Trigonal Mg3HgSe4 from first principles

This crystal was derived from Mg3ZnSe4 (R-3m; itself made from Mg3ZnO4 by substitution) by replacing Zn by Hg.

We optimised the atoms and lattice with plane-wave PBEsol in VASP, keeping the symmetry. We then ran the hybrid HSE06 (our DFT code) and the hybrid revPBE0+SOC (our DFT code) on the result. For comparison we relaxed it with the machine-learned potential PET-OMAD-S.

Computing times, on virtual CPUs of a shared AMD EPYC server
Method | k-points | One run
PBEsol (VASP) | 8×8×8 | not given
r2SCAN (our DFT code) | 8×8×8 | 73 s on 1 CPU
LMBJ (VASP) | 8×8×8 | not given
HSE06 (our DFT code) | 4×4×4 | 48 s on 2 CPUs
revPBE0+SOC (our DFT code) | 4×4×4 | 2.5 min on 6 CPUs
PET-OMAD-S | n/a | under 1 s on 1 CPU
One run is the wall time to compute the 8-atom cell from scratch, at fixed geometry with those k-points, plus any analysis of its bands, orbitals and charges, which differs between methods.

A machine-learned potential finds that this structure, once disturbed, distorts and gains at least 35 meV per atom. revPBE0 is a global hybrid on revPBE. revPBE0 typically makes a semiconductor's gap 0.6 eV too wide.

The crystal is trigonal (R-3m). Its primitive cell in extended XYZ format, in Å:
8
Lattice="-3.9068 0 0 1.9534 -3.3834 0 1.9534 1.1278 12.7503" pbc="T T T"
Mg 0 -2.256 3.256
Mg 1.953 -1.128 6.375
Mg 0 0 9.495
Hg 0 0 0
Se 0 -2.256 7.933
Se 1.953 -1.128 11.035
Se -1.953 -1.128 1.716
Se 0 0 4.817

Mg has 6 Se at 2.73 to 2.74 Å; Hg has 6 Se at 2.83 Å.

At 0 K, PBEsol finds it unstable, with imaginary vibration at the zone centre (down to 28i cm⁻¹).

Band gap (eV): PBEsol gives 0.14, HSE06 gives 0.91, revPBE0+SOC gives 1.53
Formation energy (eV/atom): PBEsol gives −0.928, PET-OMAD-S gives −0.933
Volume per atom (Å³): PBEsol gives 21.07, PET-OMAD-S gives 21.00
Highest TO phonon at Γ (cm⁻¹): PBEsol gives 312, PET-OMAD-S gives 303